Relaxed structures: Zr3TiO8

In Zr3TiO8, every O atom was replaced by S or Se. Each began in the structure of Zr3TiO8, and the atoms and the lattice relaxed within its symmetry.

Zr3TiO8 (Amm2), unstable to distortion according to a learned potential, relaxed in PBE (GPAW):
{"group": "Amm2", "cell": {"a": 3.572, "b": 7.103, "c": 10.566}, "sites": [["O", "2b", 0.5, 0, 0.1585], ["O", "2b", 0.5, 0, 0.4041], ["O", "2b", 0.5, 0, 0.6536], ["O", "2b", 0.5, 0, 0.9185], ["O", "4d", 0, 0.2386, 0.0885], ["O", "4d", 0, 0.2461, 0.8438], ["Ti", "2a", 0, 0, 0.0006], ["Zr", "2a", 0, 0, 0.4992], ["Zr", "4e", 0.5, 0.2469, 0.2505]]}
